Relaxed structures: GeSi2C2Sn

One point defect at a time was put into GeSi2C2Sn: C vacancy (site 1 of 3); Sn-on-Ge antisite. The perfect cell has 24 atoms. Its lattice was held, and the atoms relaxed.

GeSi2C2Sn (P1), relaxed in r2SCAN (VASP):
24
Lattice="0.057 4.9709 4.9918 0.057 -4.9709 4.9918 7.3559 -2.4854 0.0856" pbc="T T T"
Ge 4.804 -1.562 0.208
Sn 1.187 -0.516 1.328
C 0.028 1.118 2.496
C 2.484 -1.769 2.677
Si 3.755 -0.477 3.456
Sn 6.226 -3.002 3.75
Si 1.131 -2.772 3.707
Si 1.131 2.198 3.707
Ge 2.609 -4.048 4.869
Ge 2.609 0.923 4.869
C 0.057 -1.839 4.992
C 0.057 3.132 4.992
Ge 4.861 -1.562 5.2
Sn 1.244 -0.516 6.32
Si 6.338 -5.258 6.362
Si 6.338 -0.287 6.362
Si 3.715 -2.962 6.612
Si 3.715 2.009 6.612
C 4.985 -4.254 7.392
C 4.985 0.717 7.392
C 0.085 1.118 7.488
C 2.541 -1.769 7.669
Si 3.812 -0.477 8.448
Sn 6.283 -3.002 8.742

GeSi2C2Sn (P1), relaxed in PBEsol (VASP):
24
Lattice="0.0601 4.95 4.9853 0.0601 -4.95 4.9853 7.3397 -2.475 0.0904" pbc="T T T"
Ge 4.779 -1.549 0.22
Sn 1.185 -0.515 1.329
C 0.03 1.109 2.493
C 2.474 -1.764 2.678
Si 3.754 -0.483 3.434
Sn 6.214 -2.989 3.747
Si 1.123 -2.756 3.699
Si 1.123 2.194 3.699
Ge 2.621 -4.025 4.856
Ge 2.621 0.925 4.856
C 0.06 -1.825 4.985
C 0.06 3.125 4.985
Ge 4.839 -1.549 5.205
Sn 1.246 -0.515 6.314
Si 6.337 -5.231 6.362
Si 6.337 -0.281 6.362
Si 3.706 -2.958 6.626
Si 3.706 1.992 6.626
C 4.986 -4.238 7.383
C 4.986 0.712 7.383
C 0.09 1.109 7.478
C 2.534 -1.764 7.664
Si 3.814 -0.483 8.42
Sn 6.274 -2.989 8.732

A neutral C vacancy (site 1 of 3) in GeSi2C2Sn (P1), 24-atom cell, relaxed in r2SCAN (VASP):
23
Lattice="0.057 4.9709 4.9918 0.057 -4.9709 4.9918 7.3559 -2.4854 0.0856" pbc="T T T"
Sn 1.197 -0.439 1.245
C 2.557 -1.755 2.487
C 4.834 0.738 2.579
C 0.051 1.091 2.58
Si 1.089 -2.653 3.36
Si 3.732 -0.576 3.489
Sn 6.459 -3.243 3.694
Si 1.162 2.155 3.763
Ge 2.495 -3.812 4.835
Ge 2.519 0.734 4.959
Ge 4.977 -1.757 5.139
C 7.409 0.666 5.071
Ge 4.945 -6.29 5.218
Si 6.32 -0.326 6.301
Sn 1.024 -0.744 6.395
Si 3.798 2.017 6.503
Si 6.361 -5.146 6.711
Si 3.713 -2.938 6.695
C 4.981 0.706 7.318
C 7.42 -1.395 7.485
C 2.573 -1.768 7.762
Si 3.755 -0.355 8.44
Sn 6.267 -2.905 8.801

A neutral C vacancy (site 1 of 3) in GeSi2C2Sn (P1), 24-atom cell, relaxed in PBEsol (VASP):
23
Lattice="0.0601 4.95 4.9853 0.0601 -4.95 4.9853 7.3397 -2.475 0.0904" pbc="T T T"
Sn 1.203 -0.431 1.239
C 2.542 -1.752 2.481
C 4.836 0.733 2.582
C 0.053 1.072 2.576
Si 1.072 -2.638 3.363
Si 3.731 -0.587 3.471
Sn 6.444 -3.241 3.7
Si 1.154 2.149 3.756
Ge 2.511 -3.771 4.827
Ge 2.525 0.728 4.947
Ge 4.963 -1.751 5.142
C 7.397 0.672 5.07
Ge 4.918 -6.239 5.221
Si 6.319 -0.321 6.3
Sn 1.027 -0.754 6.379
Si 3.794 2.004 6.503
Si 6.366 -5.12 6.7
Si 3.711 -2.929 6.715
C 4.98 0.701 7.309
C 7.408 -1.406 7.479
C 2.566 -1.76 7.76
Si 3.747 -0.349 8.413
Sn 6.251 -2.886 8.801

A neutral Sn-on-Ge antisite in GeSi2C2Sn (P1), 24-atom cell, relaxed in r2SCAN (VASP):
24
Lattice="0.057 4.9709 4.9918 0.057 -4.9709 4.9918 7.3559 -2.4854 0.0856" pbc="T T T"
Sn 4.757 -1.593 0.2
Sn 1.195 -0.519 1.348
C 0.066 1.121 2.526
C 2.459 -1.758 2.732
Si 3.761 -0.477 3.471
Sn 6.227 -3.006 3.743
Si 1.104 -2.758 3.726
Si 1.158 2.213 3.71
Ge 2.595 -4.049 4.856
Ge 2.62 0.927 4.882
C 0.091 3.13 4.999
C 7.39 -4.317 5.081
Ge 4.881 -1.557 5.201
Sn 1.217 -0.512 6.303
Si 6.401 -5.237 6.418
Si 6.35 -0.268 6.36
Si 3.723 -2.965 6.593
Si 3.632 1.946 6.727
C 4.974 -4.278 7.37
C 4.987 0.723 7.385
C 0.1 1.156 7.472
C 2.528 -1.765 7.625
Si 3.762 -0.44 8.348
Sn 6.361 -3.058 8.659

A neutral Sn-on-Ge antisite in GeSi2C2Sn (P1), 24-atom cell, relaxed in PBEsol (VASP):
24
Lattice="0.0601 4.95 4.9853 0.0601 -4.95 4.9853 7.3397 -2.475 0.0904" pbc="T T T"
Sn 4.711 -1.58 0.225
Sn 1.198 -0.516 1.349
C 0.071 1.106 2.527
C 2.444 -1.752 2.739
Si 3.757 -0.486 3.451
Sn 6.219 -2.994 3.742
Si 1.089 -2.748 3.717
Si 1.149 2.218 3.697
Ge 2.61 -4.029 4.838
Ge 2.641 0.947 4.864
C 0.093 3.134 4.99
C 7.371 -4.3 5.079
Ge 4.865 -1.54 5.207
Sn 1.222 -0.509 6.287
Si 6.405 -5.212 6.431
Si 6.354 -0.257 6.357
Si 3.719 -2.964 6.6
Si 3.612 1.915 6.767
C 4.969 -4.268 7.362
C 5.001 0.718 7.379
C 0.104 1.14 7.459
C 2.522 -1.762 7.605
Si 3.764 -0.449 8.306
Sn 6.347 -3.038 8.649
